Ba3SrNi2As2O12 (P-4m2)

Ba3SrNi2As2O12 was modelled from Ba2NiBiO6 (Fm-3m) by replacing 25% of the Ba by Sr in an ordered pattern, then replacing Bi by As.

Method
We optimised the atoms and lattice with plane-wave r2SCAN in VASP, keeping the symmetry. For comparison we relaxed it with PBEsol (GPAW) and the machine-learned potential CHGNet 0.3.0.

Computing times, on virtual CPUs of a shared Intel Xeon server
Method | k-points | One run
r2SCAN (VASP) | 6×6×4 | not given
PBEsol (GPAW) | 6×6×4 | 12 min on 8 CPUs
v2-sregTM (VASP) | 6×6×4 | not given
r2SCAN+rVV10 (VASP) | 6×6×4 | not given
HSE06 (VASP) | 3×3×2 | not given
CHGNet 0.3.0 | n/a | under 1 s on 1 CPU
PBEsol+DMFT (w2dynamics) | 6×6×4 | not given
One run is the wall time to compute the 20-atom cell from scratch, at fixed geometry with those k-points, plus any analysis of its bands, orbitals and charges, which differs between methods. DMFT's k-points and times are for primitive cells, which can have fewer atoms, and one run covers its bands and all the iterations of its loop.

The properties listed below are for a state with no moment on Ni. Optical values are for the mean permittivity over polarisations, from direct transitions, broadened by 0.1 eV or more, and lack excitons, local fields and phonons. They have a k-mesh of their own (8×8×6), which can leave them a few per cent off. Free electrons have Gaussian fillings of 0.2 eV here, and an assumed damping of 0.1 eV. In tests on known metals, the reflectance of orange or red light was typically 5 points off, but up to 30 in coloured ones such as copper and gold. A review of the runs doubts the refractive index at 589 nm, reflectance at 589 nm and formation energy from r2SCAN (VASP), r2SCAN+rVV10 (VASP) and HSE06 (VASP), as a missing or small moment may come from starting with too little spin, or none.

Structure
{"space_group": "P-4m2 (No. 115)", "abc_angstrom": [5.514, 5.514, 7.789], "angles": [90, 90, 90], "sites": [["O", "2g", 0, 0.5, 0.494], ["O", "2g", 0, 0.5, 0.01], ["O", "8l", 0.2386, 0.2537, 0.2556], ["Ni", "2g", 0.5, 0, 0.2526], ["Sr", "1d", 0, 0, 0.5], ["Ba", "1b", 0.5, 0.5, 0], ["Ba", "1a", 0, 0, 0], ["Ba", "1c", 0.5, 0.5, 0.5], ["As", "2g", 0, 0.5, 0.2526]]}

Properties
Property | r2SCAN | PBEsol | CHGNet 0.3.0
Formation energy (eV/atom) | −1.991 | −1.801 | n/a
Volume per atom (Å³) | 11.84 | 11.80 | 12.83
Reflectance at 589 nm (%) | 44.0 | 44.4 | n/a
Refractive index at 589 nm | 1.23 | 1.23 | n/a

It has no band gap in r2SCAN, and the states at the Fermi level are mainly Ni d and O p. In VASP, PBEsol gives a reflectance at 589 nm of 49.1% (while in GPAW it gives 44.4%). Dynamical mean-field theory (PBEsol+DMFT in w2dynamics; U = 8.9 eV and J = 0.93 eV on Ni d; a static U of 2 eV on As p and 8 eV on O p) describes the paramagnet at 600 K. Such results depend on U and J, and some true Mott insulators stay metals. The paramagnet is a metal whose quasiparticles are damped, so its mass enhancement is rough. It has a mass enhancement of 2.5 and unscreened d moments of up to 0.7 μB.

Stability
At 0 K, CHGNet 0.3.0 finds no imaginary vibration in a supercell of 80 atoms.